Relaxed structures: NiO2

In NiO2, a fraction x of the Ni atoms was replaced by Pt. Every composition used one cell of 12 atoms with 4 of these sites, and the atoms and the lattice relaxed.

NiO2 (P-3m1), relaxed in BEEF-vdW (VASP):
{"group": "P-3m1", "cell": {"a": 2.845, "c": 4.665}, "sites": [["Ni", "1a", 0, 0, 0], ["O", "2d", "1/3", "2/3", 0.7961]]}

NiO2 (P-3m1), relaxed in vdW-DF-C09 (SIESTA):
{"group": "P-3m1", "cell": {"a": 2.795, "c": 4.139}, "sites": [["Ni", "1a", 0, 0, 0], ["O", "2d", "1/3", "2/3", 0.2287]]}

Ni3PtO8 (P-3m1), relaxed in r2SCAN+rVV10 (VASP):
{"group": "P-3m1", "cell": {"a": 5.749, "c": 4.241}, "sites": [["Ni", "3e", 0, 0.5, 0], ["O", "2d", "1/3", "2/3", 0.7823], ["O", "6i", 0.176, 0.3521, 0.2238], ["Pt", "1a", 0, 0, 0]]}

Ni3PtO8 (P-3m1), relaxed in BEEF-vdW (VASP):
{"group": "P-3m1", "cell": {"a": 5.868, "c": 4.632}, "sites": [["Ni", "3e", 0, 0.5, 0], ["O", "2d", "1/3", "2/3", 0.7975], ["O", "6i", 0.1749, 0.3497, 0.2067], ["Pt", "1a", 0, 0, 0]]}

Ni3PtO8 (P-3m1), relaxed in vdW-DF-C09 (SIESTA):
{"group": "P-3m1", "cell": {"a": 5.771, "c": 4.105}, "sites": [["Ni", "3e", 0, 0.5, 0], ["O", "2d", "1/3", "2/3", 0.7753], ["O", "6i", 0.1756, 0.3513, 0.2328], ["Pt", "1a", 0, 0, 0]]}

NiPtO4 (P2/m), relaxed in r2SCAN+rVV10 (VASP):
{"group": "P2/m", "cell": {"a": 4.184, "b": 2.963, "c": 5.127, "beta": 90.41}, "sites": [["Ni", "1f", 0, 0.5, 0.5], ["O", "2m", 0.2201, 0, 0.3505], ["O", "2n", 0.231, 0.5, 0.8151], ["Pt", "1a", 0, 0, 0]]}

NiPtO4 (P2/m), relaxed in BEEF-vdW (VASP):
{"group": "P2/m", "cell": {"a": 4.599, "b": 3.021, "c": 5.212, "beta": 90.47}, "sites": [["Ni", "1f", 0, 0.5, 0.5], ["O", "2m", 0.2036, 0, 0.3487], ["O", "2n", 0.2117, 0.5, 0.8183], ["Pt", "1a", 0, 0, 0]]}

NiPtO4 (P2/m), relaxed in vdW-DF-C09 (SIESTA):
{"group": "P2/m", "cell": {"a": 4.074, "b": 2.972, "c": 5.135, "beta": 90.25}, "sites": [["Ni", "1f", 0, 0.5, 0.5], ["O", "2m", 0.227, 0, 0.3496], ["O", "2n", 0.2391, 0.5, 0.8157], ["Pt", "1a", 0, 0, 0]]}

NiPt3O8 (P-3m1), relaxed in r2SCAN+rVV10 (VASP):
{"group": "P-3m1", "cell": {"a": 6.095, "c": 4.111}, "sites": [["Ni", "1a", 0, 0, 0], ["O", "2d", "1/3", "2/3", 0.7597], ["O", "6i", 0.1585, 0.317, 0.225], ["Pt", "3e", 0, 0.5, 0]]}

NiPt3O8 (P-3m1), relaxed in BEEF-vdW (VASP) (doubtful: it relaxed to a cell whose proportions differ from the given one's by over 8%):
{"group": "P-3m1", "cell": {"a": 6.186, "c": 4.56}, "sites": [["Ni", "1a", 0, 0, 0], ["O", "2d", "1/3", "2/3", 0.2188], ["O", "6i", 0.1598, 0.3196, 0.7933], ["Pt", "3e", 0, 0.5, 0]]}

NiPt3O8 (P-3m1), relaxed in vdW-DF-C09 (SIESTA):
{"group": "P-3m1", "cell": {"a": 6.1, "c": 4.028}, "sites": [["Ni", "1a", 0, 0, 0], ["O", "2d", "1/3", "2/3", 0.2474], ["O", "6i", 0.1589, 0.3179, 0.7685], ["Pt", "3e", 0, 0.5, 0]]}

PtO2 (P-3m1), relaxed in r2SCAN+rVV10 (VASP):
{"group": "P-3m1", "cell": {"a": 3.134, "c": 4.013}, "sites": [["O", "2d", "1/3", "2/3", 0.7678], ["Pt", "1a", 0, 0, 0]]}

PtO2 (P-3m1), relaxed in BEEF-vdW (VASP) (doubtful: it relaxed to a cell whose proportions differ from the given one's by over 8%):
{"group": "P-3m1", "cell": {"a": 3.168, "c": 4.512}, "sites": [["O", "2d", "1/3", "2/3", 0.7883], ["Pt", "1a", 0, 0, 0]]}

PtO2 (P-3m1), relaxed in vdW-DF-C09 (SIESTA):
{"group": "P-3m1", "cell": {"a": 3.132, "c": 3.952}, "sites": [["O", "2d", "1/3", "2/3", 0.7615], ["Pt", "1a", 0, 0, 0]]}
